Relaxed structures: KCo2In9

Biaxial strain was applied to KCo2In9 in the (10-10) plane. Positive strain is tensile. The atoms and the rest of the lattice relaxed, so that the only stress is the imposed one.

KCo2In9 (P6/mmm), relaxed in r2SCAN (VASP):
{"group": "P6/mmm", "cell": {"a": 8.759, "c": 4.236}, "sites": [["Co", "2c", "1/3", "2/3", 0], ["In", "3f", 0, 0.5, 0], ["In", "6m", 0.2095, 0.4191, 0.5], ["K", "1a", 0, 0, 0]]}

KCo2In9 (P6/mmm), -3% biaxial strain in the (10-10) plane, relaxed in r2SCAN (VASP):
{"group": "Cmmm", "cell": {"a": 8.497, "b": 15.486, "c": 4.107}, "sites": [["Co", "4i", 0, 0.3364, 0], ["In", "2b", 0, 0.5, 0], ["In", "4e", 0.25, 0.25, 0], ["In", "4j", 0, 0.2106, 0.5], ["In", "8q", 0.1907, 0.396, 0.5], ["K", "2a", 0, 0, 0]]}

KCo2In9 (P6/mmm), -3% biaxial strain in the (10-10) plane, relaxed in PBEsol (Quantum ESPRESSO):
{"group": "Cmmm", "cell": {"a": 8.441, "b": 15.39, "c": 4.05}, "sites": [["Co", "4i", 0, 0.3365, 0], ["In", "2b", 0, 0.5, 0], ["In", "4e", 0.25, 0.25, 0], ["In", "4j", 0, 0.2104, 0.5], ["In", "8q", 0.1917, 0.3964, 0.5], ["K", "2a", 0, 0, 0]]}

KCo2In9 (P6/mmm), -1.5% biaxial strain in the (10-10) plane, relaxed in r2SCAN (VASP):
{"group": "Cmmm", "cell": {"a": 8.628, "b": 15.327, "c": 4.171}, "sites": [["Co", "4i", 0, 0.3349, 0], ["In", "2b", 0, 0.5, 0], ["In", "4e", 0.25, 0.25, 0], ["In", "4j", 0, 0.2101, 0.5], ["In", "8q", 0.1882, 0.3957, 0.5], ["K", "2a", 0, 0, 0]]}

KCo2In9 (P6/mmm), -1.5% biaxial strain in the (10-10) plane, relaxed in PBEsol (Quantum ESPRESSO):
{"group": "Cmmm", "cell": {"a": 8.572, "b": 15.231, "c": 4.112}, "sites": [["Co", "4i", 0, 0.335, 0], ["In", "2b", 0, 0.5, 0], ["In", "4e", 0.25, 0.25, 0], ["In", "4j", 0, 0.2098, 0.5], ["In", "8q", 0.189, 0.3959, 0.5], ["K", "2a", 0, 0, 0]]}

KCo2In9 (P6/mmm), +1.5% biaxial strain in the (10-10) plane, relaxed in r2SCAN (VASP):
{"group": "Cmmm", "cell": {"a": 8.891, "b": 15.018, "c": 4.298}, "sites": [["Co", "4i", 0, 0.3317, 0], ["In", "2b", 0, 0.5, 0], ["In", "4e", 0.25, 0.25, 0], ["In", "4j", 0, 0.209, 0.5], ["In", "8q", 0.1833, 0.3948, 0.5], ["K", "2a", 0, 0, 0]]}

KCo2In9 (P6/mmm), +1.5% biaxial strain in the (10-10) plane, relaxed in PBEsol (Quantum ESPRESSO):
{"group": "Cmmm", "cell": {"a": 8.833, "b": 14.904, "c": 4.238}, "sites": [["Co", "4i", 0, 0.3316, 0], ["In", "2b", 0, 0.5, 0], ["In", "4e", 0.25, 0.25, 0], ["In", "4j", 0, 0.2083, 0.5], ["In", "8q", 0.1838, 0.3949, 0.5], ["K", "2a", 0, 0, 0]]}

KCo2In9 (P6/mmm), +3% biaxial strain in the (10-10) plane, relaxed in r2SCAN (VASP):
{"group": "Cmmm", "cell": {"a": 9.022, "b": 14.856, "c": 4.362}, "sites": [["Co", "4i", 0, 0.3299, 0], ["In", "2b", 0, 0.5, 0], ["In", "4e", 0.25, 0.25, 0], ["In", "4j", 0, 0.2085, 0.5], ["In", "8q", 0.1809, 0.3943, 0.5], ["K", "2a", 0, 0, 0]]}

KCo2In9 (P6/mmm), +3% biaxial strain in the (10-10) plane, relaxed in PBEsol (Quantum ESPRESSO):
{"group": "Cmmm", "cell": {"a": 8.963, "b": 14.76, "c": 4.3}, "sites": [["Co", "4i", 0, 0.3299, 0], ["In", "2b", 0, 0.5, 0], ["In", "4e", 0.25, 0.25, 0], ["In", "4j", 0, 0.2077, 0.5], ["In", "8q", 0.1812, 0.3944, 0.5], ["K", "2a", 0, 0, 0]]}

KCo2In9 (P6/mmm), +3% biaxial strain in the (10-10) plane, other dimensions held, relaxed in r2SCAN (VASP):
{"group": "Cmmm", "cell": {"a": 9.022, "b": 15.172, "c": 4.362}, "sites": [["Co", "4i", 0, 0.3314, 0], ["In", "2b", 0, 0.5, 0], ["In", "4e", 0.25, 0.25, 0], ["In", "4j", 0, 0.2106, 0.5], ["In", "8q", 0.1806, 0.3941, 0.5], ["K", "2a", 0, 0, 0]]}

KCo2In9 (P6/mmm), +3% biaxial strain in the (10-10) plane, other dimensions held, relaxed in PBEsol (Quantum ESPRESSO):
{"group": "Cmmm", "cell": {"a": 8.963, "b": 15.073, "c": 4.3}, "sites": [["Co", "4i", 0, 0.3314, 0], ["In", "2b", 0, 0.5, 0], ["In", "4e", 0.25, 0.25, 0], ["In", "4j", 0, 0.21, 0.5], ["In", "8q", 0.181, 0.3942, 0.5], ["K", "2a", 0, 0, 0]]}
